Sr2PdLiAs2 (P-6m2)

This crystal was derived from Sr2PdCuAs2 (P-6m2) by replacing Cu by Li.

VASP relaxed the cell in r2SCAN, with PBE PAW potentials (Li_sv, As, Sr_sv, Pd), a 520 eV cutoff, Gaussian smearing of 0.1 eV. That geometry also served for the hybrid HSE06 (VASP). A copy was also relaxed with PBEsol (Quantum ESPRESSO) and the machine-learned potential PET-MAD-S 1.6.

Computing times, on virtual CPUs of a shared Intel Xeon server
Method | k-points | One run
r2SCAN (VASP) | 5×11×11 | not given
r2SCAN (GPAW) | 5×11×11 | 6 min on 2 CPUs
PBEsol (Quantum ESPRESSO) | 5×11×11 | not given
revTPSS (VASP) | 5×11×11 | not given
OFR2 (VASP) | 5×11×11 | not given
HSE06 (VASP) | 4×10×10 | not given
N12-SX (VASP) | 4×10×10 | not given
PET-MAD-S 1.6 | n/a | under 1 s on 1 CPU
One run is the wall time to compute the 6-atom cell from scratch, at fixed geometry with those k-points, plus any analysis of its bands, orbitals and charges, which differs between methods. HSE06 (VASP) takes its exact exchange from every second k-point along each axis. N12-SX (VASP) takes its exact exchange from every second k-point along each axis.

HSE06 tends to make a metal's bands too wide and its moments too large, so a GGA is often nearer to measurement. The density of states is a broadened average over interpolated bands, and can be 20% or more from the value at the Fermi level itself.

The crystal is hexagonal (P-6m2). Its primitive cell in POSCAR format:
Sr2PdLiAs2
1.0
0 0 -8.6406
-2.1756 3.7683 0
2.1756 3.7683 0
Li As Sr Pd
1 2 2 1
Direct
0.5 0.3333 0.3333
0.5 0.6667 0.6667
0 0.3333 0.3333
0.7457 0 0
0.2543 0 0
0 0.6667 0.6667

At 0 K, PET-MAD-S 1.6 finds no imaginary vibration in a supercell of 24 atoms.

Property | r2SCAN | HSE06 | PBEsol | PET-MAD-S 1.6
Formation energy (eV/atom) | −1.138 | n/a | −0.978 | −1.135
Volume per atom (Å³) | 23.61 | n/a | 22.96 | 23.60
Bulk modulus (GPa) | n/a | n/a | n/a | 55
Density of states at E_F (states/eV per atom) | 0.46 | 0.19 | 0.57 | n/a

It has no band gap in r2SCAN, and the states at the Fermi level are mainly Pd d and As p. It has none in HSE06 or N12-SX either.